Relaxed structures: TiGa2F8

In TiGa2F8, every Ti atom was replaced by Zr or Hf. Each began in the structure of TiGa2F8, and the atoms and the lattice relaxed within its symmetry.

TiGa2F8 (C2/m), relaxed in PBEsol (GPAW):
{"group": "C2/m", "cell": {"a": 8.37, "b": 6.846, "c": 5.191, "beta": 91.55}, "sites": [["F", "4i", 0.1412, 0.5, 0.5632], ["F", "4i", 0.2074, 0, 0.8711], ["F", "8j", 0.061, 0.1973, 0.2354], ["Ga", "4i", 0.052, 0.5, 0.2194], ["Ti", "2a", 0, 0, 0]]}

ZrGa2F8 (C2/m), relaxed in PBEsol (GPAW):
{"group": "C2/m", "cell": {"a": 8.58, "b": 7.101, "c": 5.175, "beta": 93.43}, "sites": [["F", "4i", 0.1377, 0.5, 0.5743], ["F", "4i", 0.2122, 0, 0.857], ["F", "8j", 0.0679, 0.2077, 0.2452], ["Ga", "4i", 0.054, 0.5, 0.2217], ["Zr", "2a", 0, 0, 0]]}

ZrGa2F8 (C2/m), relaxed in r2SCAN (VASP):
{"group": "C2/m", "cell": {"a": 8.548, "b": 7.128, "c": 5.078, "beta": 95.78}, "sites": [["F", "4i", 0.1372, 0.5, 0.5832], ["F", "4i", 0.2086, 0, 0.844], ["F", "8j", 0.0751, 0.2091, 0.2508], ["Ga", "4i", 0.0594, 0.5, 0.2243], ["Zr", "2a", 0, 0, 0]]}

HfGa2F8 (C2/m), relaxed in PBEsol (GPAW):
{"group": "C2/m", "cell": {"a": 8.584, "b": 7.091, "c": 5.177, "beta": 93.42}, "sites": [["F", "4i", 0.1376, 0.5, 0.5741], ["F", "4i", 0.2122, 0, 0.8567], ["F", "8j", 0.0683, 0.2074, 0.2463], ["Ga", "4i", 0.0538, 0.5, 0.2218], ["Hf", "2a", 0, 0, 0]]}

HfGa2F8 (C2/m), relaxed in r2SCAN (VASP):
{"group": "C2/m", "cell": {"a": 8.519, "b": 7.074, "c": 5.079, "beta": 95.26}, "sites": [["F", "4i", 0.1374, 0.5, 0.5806], ["F", "4i", 0.2076, 0, 0.8471], ["F", "8j", 0.0742, 0.2065, 0.2489], ["Ga", "4i", 0.0593, 0.5, 0.2234], ["Hf", "2a", 0, 0, 0]]}

ZrGa2F8 (C2/m), held on the lattice of TiGa2F8, relaxed in HSE06 (VASP):
{"group": "C2/m", "cell": {"a": 8.429, "b": 6.896, "c": 5.179, "beta": 91.47}, "sites": [["F", "4i", 0.1376, 0.5, 0.5642], ["F", "4i", 0.2162, 0, 0.8556], ["F", "8j", 0.0684, 0.2064, 0.251], ["Ga", "4i", 0.0497, 0.5, 0.2209], ["Zr", "2a", 0, 0, 0]]}

ZrGa2F8 (C2/m), held on the lattice of TiGa2F8, relaxed in PBEsol (GPAW):
{"group": "C2/m", "cell": {"a": 8.371, "b": 6.846, "c": 5.191, "beta": 91.56}, "sites": [["F", "4i", 0.1419, 0.5, 0.5674], ["F", "4i", 0.2159, 0, 0.8557], ["F", "8j", 0.0689, 0.2051, 0.2524], ["Ga", "4i", 0.0482, 0.5, 0.2207], ["Zr", "2a", 0, 0, 0]]}

ZrGa2F8 (C2/m), held on the lattice of TiGa2F8, relaxed in r2SCAN (VASP):
{"group": "C2/m", "cell": {"a": 8.351, "b": 6.851, "c": 5.116, "beta": 92.76}, "sites": [["F", "4i", 0.1395, 0.5, 0.5745], ["F", "4i", 0.2137, 0, 0.8436], ["F", "8j", 0.0747, 0.2067, 0.2563], ["Ga", "4i", 0.0521, 0.5, 0.222], ["Zr", "2a", 0, 0, 0]]}
